Orthorhombic Mg3Zn2Se5 from first principles

This crystal was modelled from Mg3Zn2O5 (Immm; itself made from MgO by substitution) by replacing O by Se.

How was it computed?
Structure relaxed by PBEsol in the program VASP. Also run on that structure: rSCAN (VASP). Relaxed separately: the machine-learned potential MACE-MPA-0.

Computing times, on virtual CPUs of a shared server
Method | k-points | One run
PBEsol (VASP) | 7×7×7 | 4.7 min on 1 CPU
rSCAN (VASP) | 7×7×7 | 6 min on 8 CPUs
MACE-MPA-0 | n/a | under 1 s on 1 CPU
One run is the wall time to compute the 10-atom cell from scratch, at fixed geometry with those k-points, plus any analysis of its bands, orbitals and charges, which differs between methods.

A machine-learned potential finds that this structure, once disturbed, distorts and gains at least 6 meV per atom.

Where are the atoms?
The crystal is orthorhombic (Immm). Its primitive cell in POSCAR format:
Mg3Zn2Se5
1.0
-3.8068 0 0
0 5.3831 0
1.9034 -2.6916 -9.5168
Se Mg Zn
5 3 2
Direct
0.7959 0.2959 0.5917
0.2041 0.7041 0.4083
0.6036 0.1036 0.2071
0 0.5 0
0.3964 0.8964 0.7929
0.6018 0.6018 0.2036
0 0 0
0.3982 0.3982 0.7964
0.7988 0.7988 0.5977
0.2012 0.2012 0.4023

Mg has 6 Se at 2.69 to 2.74 Å; Zn has 6 Se at 2.62 to 2.69 Å.

What does the calculation predict?
Property | PBEsol | MACE-MPA-0 | rSCAN
Band gap (eV) | 0.43 | n/a | 0.97
Formation energy (eV/atom) | −0.906 | −0.909 | n/a
Volume per atom (Å³) | 19.50 | 20.22 | n/a
Bulk modulus (GPa) | 71 | 65 | n/a
Shear modulus (GPa) | 38 | 36 | n/a
Debye temperature from elasticity (K) | 334 | 329 | n/a

In PBEsol the gap is direct; the valence edge is mainly Se p; the conduction edge is mainly Zn s and Mg s.

What is known of its stability?
At 0 K, PBEsol finds a vibration that is very soft or unstable.